Relaxed structures: MoWSe4

The amount of Sb in MoWSe4 was varied, by putting it in place of one Mo atom in cells of 36 and 24 atoms. In each cell the atoms and the lattice relaxed.

MoWSe4 (P-3m1), relaxed in PBE+D3(BJ) (GPAW):
{"group": "P-3m1", "cell": {"a": 3.277, "c": 25.501}, "sites": [["Mo", "2d", "1/3", "2/3", 0.3753], ["Se", "2d", "1/3", "2/3", 0.0592], ["Se", "2d", "1/3", "2/3", 0.1914], ["Se", "2d", "1/3", "2/3", 0.559], ["Se", "2d", "1/3", "2/3", 0.6903], ["W", "2d", "1/3", "2/3", 0.8747]]}

Sb substituting for Mo in MoWSe4 (P-3m1), 16.7% Sb, spin-polarized, relaxed in PBE+D3(BJ) (GPAW):
{"group": "P31m", "cell": {"a": 5.75, "c": 25.426}, "sites": [["Mo", "2b", "1/3", "2/3", 0.6243], ["Mo", "3c", 0, 0.6669, 0.3749], ["Sb", "1a", 0, 0, 0.6246], ["Se", "1a", 0, 0, 0.3096], ["Se", "1a", 0, 0, 0.4404], ["Se", "1a", 0, 0, 0.8094], ["Se", "1a", 0, 0, 0.941], ["Se", "2b", "1/3", "2/3", 0.3097], ["Se", "2b", "1/3", "2/3", 0.44], ["Se", "2b", "1/3", "2/3", 0.8097], ["Se", "2b", "1/3", "2/3", 0.941], ["Se", "3c", 0, 0.6352, 0.6926], ["Se", "3c", 0, 0.6363, 0.5561], ["Se", "3c", 0, 0.6667, 0.1911], ["Se", "3c", 0, 0.6667, 0.0598], ["W", "1a", 0, 0, 0.1254], ["W", "2b", "1/3", "2/3", 0.1254], ["W", "3c", 0, 0.6669, 0.8753]]}

Sb substituting for Mo in MoWSe4 (P-3m1), 25% Sb, spin-polarized, relaxed in PBE+D3(BJ) (GPAW):
24
Lattice="3.2985 0 0 -1.6493 2.8566 0 0 0 51.6279" pbc="T T T"
Se 0 1.904 1.268
W 1.649 0.952 2.946
Se 0 1.904 4.623
Se 1.649 0.952 7.624
Sb 0 1.904 9.7
Se 1.649 0.952 11.771
Se 0 1.904 14.745
Mo 1.649 0.952 16.411
Se 0 1.904 18.077
Se 1.649 0.952 21.092
W 0 1.904 22.77
Se 1.649 0.952 24.447
Se 0 1.904 27.468
W 1.649 0.952 29.145
Se 0 1.904 30.823
Se 1.649 0.952 33.836
Mo 0 1.904 35.502
Se 1.649 0.952 37.168
Se 0 1.904 40.175
Mo 1.649 0.952 41.841
Se 0 1.904 43.507
Se 1.649 0.952 46.52
W 0 1.904 48.198
Se 1.649 0.952 49.875
